Relaxed structures: NbRh2Al3

Films of NbRh2Al3 with (110) faces were cut to different thicknesses. Each has the bulk's composition, and bare surfaces. Indices refer to the conventional cell of the ordered crystal (P4/mmm). The in-plane lattice was held at the bulk's, and all atoms relaxed.

NbRh2Al3 (P4/mmm), relaxed in r2SCAN+SOC:
{"group": "P4/mmm", "cell": {"a": 2.949, "c": 9.902}, "sites": [["Al", "1d", 0.5, 0.5, 0.5], ["Al", "2h", 0.5, 0.5, 0.1973], ["Nb", "1a", 0, 0, 0], ["Rh", "2g", 0, 0, 0.3473]]}

The (110) surface of NbRh2Al3 (P4/mmm), 4.2 Å film, relaxed in r2SCAN:
12
Lattice="9.9055 0 0 0 4.1702 0 0 0 15.0804" pbc="T T F"
Al 2.054 0 6.531
Al 4.953 0 6.525
Al 7.852 0 6.531
Rh 3.434 2.085 6.479
Rh 6.471 2.085 6.479
Nb 0 2.085 6.664
Nb 0 0 8.417
Al 2.054 2.085 8.55
Al 7.852 2.085 8.55
Rh 3.434 0 8.601
Rh 6.471 0 8.601
Al 4.953 2.085 8.556

The (110) surface of NbRh2Al3 (P4/mmm), 4.2 Å film, relaxed in PBEsol:
12
Lattice="9.8738 0 0 0 4.1564 0 0 0 15.0804" pbc="T T F"
Al 2.031 0 6.514
Al 4.937 0 6.507
Al 7.842 0 6.514
Rh 3.42 2.078 6.492
Rh 6.454 2.078 6.492
Nb 0 2.078 6.67
Nb 0 0 8.411
Rh 3.42 0 8.588
Rh 6.454 0 8.588
Al 2.031 2.078 8.566
Al 4.937 2.078 8.574
Al 7.842 2.078 8.566

The (110) surface of NbRh2Al3 (P4/mmm), 4.2 Å film, relaxed in r2SCAN+SOC:
12
Lattice="9.9018 0 0 0 4.1712 0 0 0 15.0804" pbc="T T F"
Al 2.052 0 6.53
Al 4.951 0 6.525
Al 7.85 0 6.53
Rh 3.433 2.086 6.479
Rh 6.469 2.086 6.479
Nb 0 2.086 6.663
Nb 0 0 8.417
Rh 3.433 0 8.601
Rh 6.469 0 8.601
Al 2.052 2.086 8.551
Al 4.951 2.086 8.555
Al 7.85 2.086 8.551

The (110) surface of NbRh2Al3 (P4/mmm), 6.2 Å film, relaxed in r2SCAN:
18
Lattice="9.9055 0 0 0 4.1702 0 0 0 17.1607" pbc="T T F"
Al 4.953 0 6.42
Al 1.993 0 6.487
Al 7.912 0 6.487
Rh 3.44 2.085 6.542
Rh 6.465 2.085 6.542
Nb 0 2.085 6.667
Nb 0 0 8.58
Rh 3.475 0 8.58
Rh 6.43 0 8.58
Al 2.016 2.085 8.58
Al 4.953 2.085 8.58
Al 7.89 2.085 8.58
Nb 0 2.085 10.494
Rh 3.44 2.085 10.619
Rh 6.465 2.085 10.619
Al 1.993 0 10.674
Al 4.953 0 10.74
Al 7.912 0 10.674

The (110) surface of NbRh2Al3 (P4/mmm), 6.2 Å film, relaxed in PBEsol:
18
Lattice="9.8738 0 0 0 4.1564 0 0 0 17.1607" pbc="T T F"
Al 4.937 0 6.404
Al 1.982 0 6.483
Al 7.892 0 6.483
Rh 3.428 2.078 6.549
Rh 6.446 2.078 6.549
Nb 0 2.078 6.695
Nb 0 0 8.58
Rh 3.464 0 8.58
Rh 6.41 0 8.58
Al 2.009 2.078 8.58
Al 4.937 2.078 8.58
Al 7.864 2.078 8.58
Nb 0 2.078 10.466
Rh 3.428 2.078 10.612
Rh 6.446 2.078 10.612
Al 1.982 0 10.678
Al 7.892 0 10.678
Al 4.937 0 10.757

The (110) surface of NbRh2Al3 (P4/mmm), 6.2 Å film, relaxed in r2SCAN+SOC:
18
Lattice="9.9018 0 0 0 4.1712 0 0 0 17.1607" pbc="T T F"
Al 4.951 0 6.418
Al 1.993 0 6.486
Al 7.909 0 6.486
Rh 3.439 2.086 6.541
Rh 6.462 2.086 6.541
Nb 0 2.086 6.667
Nb 0 0 8.58
Rh 3.474 0 8.58
Rh 6.428 0 8.58
Al 2.016 2.086 8.58
Al 4.951 2.086 8.58
Al 7.886 2.086 8.58
Nb 0 2.086 10.494
Rh 3.439 2.086 10.619
Rh 6.462 2.086 10.619
Al 1.993 0 10.675
Al 4.951 0 10.743
Al 7.909 0 10.675

The (110) surface of NbRh2Al3 (P4/mmm), 8.3 Å film, relaxed in r2SCAN:
24
Lattice="9.9055 0 0 0 4.1702 0 0 0 19.2411" pbc="T T F"
Al 4.953 0 6.4
Al 2.006 0 6.468
Al 7.9 0 6.468
Rh 3.417 2.085 6.528
Rh 6.489 2.085 6.528
Nb 0 2.085 6.689
Al 4.953 2.085 8.523
Nb 0 0 8.564
Rh 3.468 0 8.597
Rh 6.438 0 8.597
Al 2.012 2.085 8.576
Al 7.893 2.085 8.576
Rh 3.468 2.085 10.644
Rh 6.438 2.085 10.644
Al 2.012 0 10.665
Al 4.953 0 10.718
Al 7.893 0 10.665
Nb 0 2.085 10.677
Nb 0 0 12.552
Rh 3.417 0 12.713
Rh 6.489 0 12.713
Al 2.006 2.085 12.773
Al 4.953 2.085 12.841
Al 7.9 2.085 12.773

The (110) surface of NbRh2Al3 (P4/mmm), 8.3 Å film, relaxed in PBEsol:
24
Lattice="9.8738 0 0 0 4.1564 0 0 0 19.2411" pbc="T T F"
Al 4.937 0 6.386
Al 1.986 0 6.468
Al 7.888 0 6.468
Rh 3.402 2.078 6.541
Rh 6.472 2.078 6.541
Nb 0 2.078 6.713
Al 4.937 2.078 8.529
Nb 0 0 8.575
Rh 3.456 0 8.598
Rh 6.418 0 8.598
Al 1.998 2.078 8.586
Al 7.875 2.078 8.586
Rh 3.456 2.078 10.644
Rh 6.418 2.078 10.644
Al 1.998 0 10.655
Al 4.937 0 10.712
Al 7.875 0 10.655
Nb 0 2.078 10.667
Nb 0 0 12.529
Rh 3.402 0 12.7
Rh 6.472 0 12.7
Al 1.986 2.078 12.773
Al 7.888 2.078 12.773
Al 4.937 2.078 12.856

The (110) surface of NbRh2Al3 (P4/mmm), 8.3 Å film, relaxed in r2SCAN+SOC:
24
Lattice="9.9018 0 0 0 4.1712 0 0 0 19.2411" pbc="T T F"
Al 4.951 0 6.397
Al 2.006 0 6.466
Al 7.896 0 6.466
Rh 3.417 2.086 6.527
Rh 6.485 2.086 6.527
Nb 0 2.086 6.688
Al 4.951 2.086 8.523
Nb 0 0 8.563
Rh 3.466 0 8.597
Rh 6.436 0 8.597
Al 2.011 2.086 8.575
Al 7.891 2.086 8.575
Rh 3.466 2.086 10.644
Rh 6.436 2.086 10.644
Al 2.011 0 10.666
Al 4.951 0 10.718
Al 7.891 0 10.666
Nb 0 2.086 10.678
Nb 0 0 12.553
Rh 3.417 0 12.714
Rh 6.485 0 12.714
Al 2.006 2.086 12.775
Al 4.951 2.086 12.844
Al 7.896 2.086 12.775

The (110) surface of NbRh2Al3 (P4/mmm), 10.4 Å film, relaxed in r2SCAN:
30
Lattice="9.9055 0 0 0 4.1702 0 0 0 21.3215" pbc="T T F"
Al 4.953 0 6.382
Al 2.01 0 6.457
Al 7.896 0 6.457
Rh 3.431 2.085 6.538
Rh 6.475 2.085 6.538
Nb 0 2.085 6.672
Al 4.953 2.085 8.529
Nb 0 0 8.56
Rh 3.457 0 8.602
Rh 6.448 0 8.602
Al 1.992 2.085 8.569
Al 7.913 2.085 8.569
Al 1.968 0 10.661
Al 4.953 0 10.661
Al 7.937 0 10.661
Nb 0 2.085 10.661
Rh 3.45 2.085 10.661
Rh 6.455 2.085 10.661
Rh 3.457 0 12.719
Rh 6.448 0 12.719
Nb 0 0 12.761
Al 1.992 2.085 12.752
Al 4.953 2.085 12.793
Al 7.913 2.085 12.752
Nb 0 2.085 14.65
Rh 3.431 2.085 14.784
Rh 6.475 2.085 14.784
Al 2.01 0 14.865
Al 4.953 0 14.939
Al 7.896 0 14.865

The (110) surface of NbRh2Al3 (P4/mmm), 10.4 Å film, relaxed in PBEsol:
30
Lattice="9.8738 0 0 0 4.1564 0 0 0 21.3215" pbc="T T F"
Al 4.937 0 6.367
Al 1.995 0 6.458
Al 7.879 0 6.458
Rh 3.418 2.078 6.554
Rh 6.456 2.078 6.554
Nb 0 2.078 6.696
Al 4.937 2.078 8.537
Nb 0 0 8.567
Rh 3.443 0 8.608
Rh 6.431 0 8.608
Al 1.978 2.078 8.58
Al 7.896 2.078 8.58
Al 1.951 0 10.661
Al 4.937 0 10.661
Al 7.922 0 10.661
Nb 0 2.078 10.661
Rh 3.436 2.078 10.661
Rh 6.438 2.078 10.661
Rh 3.443 0 12.713
Rh 6.431 0 12.713
Al 1.978 2.078 12.741
Al 7.896 2.078 12.741
Nb 0 0 12.755
Al 4.937 2.078 12.785
Nb 0 2.078 14.625
Rh 3.418 2.078 14.768
Rh 6.456 2.078 14.768
Al 1.995 0 14.863
Al 7.879 0 14.863
Al 4.937 0 14.955

The (110) surface of NbRh2Al3 (P4/mmm), 10.4 Å film, relaxed in r2SCAN+SOC:
30
Lattice="9.9018 0 0 0 4.1712 0 0 0 21.3215" pbc="T T F"
Al 4.951 0 6.381
Al 2.009 0 6.457
Al 7.893 0 6.457
Rh 3.43 2.086 6.537
Rh 6.472 2.086 6.537
Nb 0 2.086 6.67
Al 4.951 2.086 8.528
Nb 0 0 8.56
Rh 3.456 0 8.602
Rh 6.446 0 8.602
Al 1.991 2.086 8.569
Al 7.911 2.086 8.569
Al 1.967 0 10.661
Al 4.951 0 10.661
Al 7.935 0 10.661
Nb 0 2.086 10.661
Rh 3.449 2.086 10.661
Rh 6.453 2.086 10.661
Rh 3.456 0 12.719
Rh 6.446 0 12.719
Nb 0 0 12.761
Al 1.991 2.086 12.753
Al 4.951 2.086 12.793
Al 7.911 2.086 12.753
Nb 0 2.086 14.651
Rh 3.43 2.086 14.785
Rh 6.472 2.086 14.785
Al 2.009 0 14.864
Al 4.951 0 14.941
Al 7.893 0 14.864
